Crystal record: Ag2SrGeCl6 (R3)

This crystal was derived from Li2PbGeCl6 (R3) by replacing Li by Ag, then replacing Pb by Sr.

We optimised the atoms and lattice with plane-wave r2SCAN in our DFT code, keeping the symmetry. We then ran the hybrid HSE06 (our DFT code) on the result. For comparison we relaxed it with PBEsol (our DFT code).

Computing times, on virtual CPUs of a shared Intel Xeon server
Method | k-points | One run
r2SCAN (our DFT code) | 4×4×4 | 69 s on 1 CPU
PBEsol (our DFT code) | 4×4×4 | 48 s on 1 CPU
r2SCAN+rVV10+SOC (our DFT code) | 4×4×4 | 80 s on 2 CPUs
B3PW91 (VASP) | 3×3×3 | not given
HSE06 (our DFT code) | 3×3×3 | 1.7 min on 1 CPU
HSE06+BSE (VASP) | 4×4×4 | not given
One run is the wall time to compute the 10-atom cell from scratch, at fixed geometry with those k-points, plus any analysis of its bands, orbitals and charges, which differs between methods. The time of a method with +BSE in its name includes its semilocal bands and screening, but not the run whose gap it borrows.

The crystal is trigonal (R3). Its primitive cell in POSCAR format:
Ag2SrGeCl6
1.0
3.5072 2.0249 6.2323
-3.5072 2.0249 6.2323
0 -4.0498 6.2323
Ag Cl Ge Sr
2 6 1 1
Direct
0.0075 0.0075 0.0075
0.5257 0.5257 0.5257
0.5973 0.9147 0.2247
0.9147 0.2247 0.5973
0.2247 0.5973 0.9147
0.3878 0.1262 0.7082
0.1262 0.7082 0.3878
0.7082 0.3878 0.1262
0.3226 0.3226 0.3226
0.8108 0.8108 0.8108

At 0 K, r2SCAN finds no imaginary vibration at the zone centre.

Band gap (eV): r2SCAN gives 3.47, HSE06 gives 4.43, PBEsol gives 2.72
Formation energy (eV/atom): r2SCAN gives −1.331, PBEsol gives −1.164
Volume per atom (Å³): r2SCAN gives 26.56, PBEsol gives 25.38
Mean static permittivity: r2SCAN gives 16.5, PBEsol gives 14.6
Bulk modulus (GPa): PBEsol gives 36
Harmonic-mean electron mass (m_e): r2SCAN gives 1.112, PBEsol gives 1.007

In r2SCAN the valence edge is mainly Ag d and Cl p. BEEF-vdW in the program VASP has no result, as it relaxes the crystal to another structure. The machine-learned potential SevenNet-0 has no result, as it relaxes the crystal to another structure. Excitons were added by the Bethe-Salpeter equation (HSE06+BSE, in VASP), on r2SCAN bands moved rigidly to the gap of HSE06. In tests, such excitons' binding energies lay 10 to 90% above those of published calculations. The ions are held still. In a polar crystal their screening weakens the real binding, at times severalfold if it is well under 1 eV. The equation's k-mesh and limited bands can put its refractive index 5% off, or 10% near the absorption edge. HSE06's gap is often 1 to 3 eV too narrow in a wide-gap crystal, and about 1 eV in a thin film, which puts the excitons too low by as much, and an index up to 15% too high. In HSE06+BSE, the lowest direct exciton's binding energy is 0.92 eV, the lowest bright exciton's energy is 3.51 eV and the mean refractive index at 589 nm is 2.07. The binding energy counts from the smallest direct gap, and that exciton is bright.